Relaxed structures: AuCuSn2

In AuCuSn2, every Au atom was replaced by Ni, Pd or Ag. Each began in the structure of AuCuSn2, and the atoms and the lattice relaxed within its symmetry.

NiCuSn2 (P3m1), relaxed in PBE (VASP):
{"group": "P3m1", "cell": {"a": 4.058, "c": 15.414}, "sites": [["Cu", "1a", 0, 0, 0.0014], ["Cu", "1a", 0, 0, 0.4972], ["Cu", "1a", 0, 0, 0.6684], ["Ni", "1a", 0, 0, 0.1668], ["Ni", "1a", 0, 0, 0.3306], ["Ni", "1a", 0, 0, 0.8355], ["Sn", "1b", "1/3", "2/3", 0.0909], ["Sn", "1b", "1/3", "2/3", 0.4078], ["Sn", "1b", "1/3", "2/3", 0.7569], ["Sn", "1c", "2/3", "1/3", 0.2492], ["Sn", "1c", "2/3", "1/3", 0.5831], ["Sn", "1c", "2/3", "1/3", 0.9121]]}

PdCuSn2 (P3m1), relaxed in PBE (VASP):
{"group": "P3m1", "cell": {"a": 4.123, "c": 16.261}, "sites": [["Cu", "1a", 0, 0, 0.5051], ["Cu", "1a", 0, 0, 0.664], ["Cu", "1a", 0, 0, 0.9977], ["Pd", "1a", 0, 0, 0.1633], ["Pd", "1a", 0, 0, 0.3387], ["Pd", "1a", 0, 0, 0.8313], ["Sn", "1b", "1/3", "2/3", 0.0789], ["Sn", "1b", "1/3", "2/3", 0.4219], ["Sn", "1b", "1/3", "2/3", 0.7466], ["Sn", "1c", "2/3", "1/3", 0.2509], ["Sn", "1c", "2/3", "1/3", 0.5846], ["Sn", "1c", "2/3", "1/3", 0.917]]}

AgCuSn2 (P3m1), relaxed in PBEsol (Quantum ESPRESSO) (doubtful):
{"group": "P3m1", "cell": {"a": 4.207, "c": 15.858}, "sites": [["Ag", "1a", 0, 0, 0.1625], ["Ag", "1a", 0, 0, 0.3414], ["Ag", "1a", 0, 0, 0.8295], ["Cu", "1a", 0, 0, 0.508], ["Cu", "1a", 0, 0, 0.6626], ["Cu", "1a", 0, 0, 0.9961], ["Sn", "1b", "1/3", "2/3", 0.0691], ["Sn", "1b", "1/3", "2/3", 0.434], ["Sn", "1b", "1/3", "2/3", 0.737], ["Sn", "1c", "2/3", "1/3", 0.252], ["Sn", "1c", "2/3", "1/3", 0.5848], ["Sn", "1c", "2/3", "1/3", 0.923]]}

AgCuSn2 (P3m1), relaxed in PBE (VASP):
{"group": "P3m1", "cell": {"a": 4.29, "c": 16.209}, "sites": [["Ag", "1a", 0, 0, 0.1624], ["Ag", "1a", 0, 0, 0.3417], ["Ag", "1a", 0, 0, 0.8294], ["Cu", "1a", 0, 0, 0.5082], ["Cu", "1a", 0, 0, 0.6624], ["Cu", "1a", 0, 0, 0.9959], ["Sn", "1b", "1/3", "2/3", 0.0686], ["Sn", "1b", "1/3", "2/3", 0.4345], ["Sn", "1b", "1/3", "2/3", 0.7367], ["Sn", "1c", "2/3", "1/3", 0.2521], ["Sn", "1c", "2/3", "1/3", 0.5849], ["Sn", "1c", "2/3", "1/3", 0.9232]]}

PdCuSn2 (P3m1), held on the lattice of AuCuSn2, relaxed in PBEsol (Quantum ESPRESSO):
{"group": "P3m1", "cell": {"a": 4.223, "c": 15.775}, "sites": [["Cu", "1a", 0, 0, 0.505], ["Cu", "1a", 0, 0, 0.664], ["Cu", "1a", 0, 0, 0.9981], ["Pd", "1a", 0, 0, 0.1626], ["Pd", "1a", 0, 0, 0.3381], ["Pd", "1a", 0, 0, 0.8323], ["Sn", "1b", "1/3", "2/3", 0.0806], ["Sn", "1b", "1/3", "2/3", 0.4216], ["Sn", "1b", "1/3", "2/3", 0.7471], ["Sn", "1c", "2/3", "1/3", 0.2513], ["Sn", "1c", "2/3", "1/3", 0.5851], ["Sn", "1c", "2/3", "1/3", 0.9142]]}

PdCuSn2 (P3m1), held on the lattice of AuCuSn2, relaxed in PBE (VASP):
{"group": "P3m1", "cell": {"a": 4.301, "c": 16.073}, "sites": [["Cu", "1a", 0, 0, 0.5047], ["Cu", "1a", 0, 0, 0.6643], ["Cu", "1a", 0, 0, 0.9982], ["Pd", "1a", 0, 0, 0.1626], ["Pd", "1a", 0, 0, 0.3378], ["Pd", "1a", 0, 0, 0.8326], ["Sn", "1b", "1/3", "2/3", 0.0817], ["Sn", "1b", "1/3", "2/3", 0.4199], ["Sn", "1b", "1/3", "2/3", 0.7484], ["Sn", "1c", "2/3", "1/3", 0.2511], ["Sn", "1c", "2/3", "1/3", 0.5853], ["Sn", "1c", "2/3", "1/3", 0.9134]]}
